Cubic Na3Li5Se4 from first principles

Na3Li5Se4 was built from Li2Se (Fm-3m) by replacing 37.5% of the Li by Na in an ordered pattern.

How was it computed?
Structure relaxed by PBE in a DFT program. Relaxed separately: the machine-learned potential MACE-MPA-0 and r2SCAN+D3(BJ).

Computing times, on virtual CPUs of a shared Intel Xeon (Granite Rapids) server
Method | k-points | One run
PBE | 4×4×4 | 26 s on 1 CPU
r2SCAN+D3(BJ) | 4×4×4 | 22 s on 1 CPU
MACE-MPA-0 | n/a | under 1 s on 1 CPU
One run is the wall time to compute the 12-atom cell from scratch, at fixed geometry with those k-points, plus any analysis of its bands, orbitals and charges, which differs between methods.

A machine-learned potential finds that this structure, once disturbed, distorts and gains at least 6 meV per atom.

Where are the atoms?
Cubic, P-43m (No. 215), with a = 6.373 Å
Li 1b (1/2, 1/2, 1/2), 3d (0, 0, 1/2), 1a (0, 0, 0)
Na 3c (0, 1/2, 1/2)
Se 4e (0.239, 0.239, 0.761)

What does the calculation predict?
Property | Method and value
Band gap (eV) | PBE gives 2.66, r2SCAN+D3(BJ) gives 3.45
Formation energy (eV/atom) | PBE gives −1.142, MACE-MPA-0 gives −1.149, r2SCAN+D3(BJ) gives −1.338
Volume per atom (Å³) | PBE gives 21.57, MACE-MPA-0 gives 21.74, r2SCAN+D3(BJ) gives 20.57
Mean static permittivity | PBE gives 10.3, r2SCAN+D3(BJ) gives 8.1
Bulk modulus (GPa) | PBE gives 29, MACE-MPA-0 gives 29, r2SCAN+D3(BJ) gives 33
Harmonic-mean electron mass (m_e) | PBE gives 0.269, r2SCAN+D3(BJ) gives 0.292
Harmonic-mean hole mass (m_e) | PBE gives 0.70, r2SCAN+D3(BJ) gives 0.75
Mean electronic permittivity | PBE gives 4.14, r2SCAN+D3(BJ) gives 3.80

In PBE the gap is direct in this ordered cell; the valence edge is mainly Se p; the conduction edge is mainly Li s, Se s and Na s.

What is known of its stability?
At 0 K, PBE finds no imaginary vibration at the zone centre.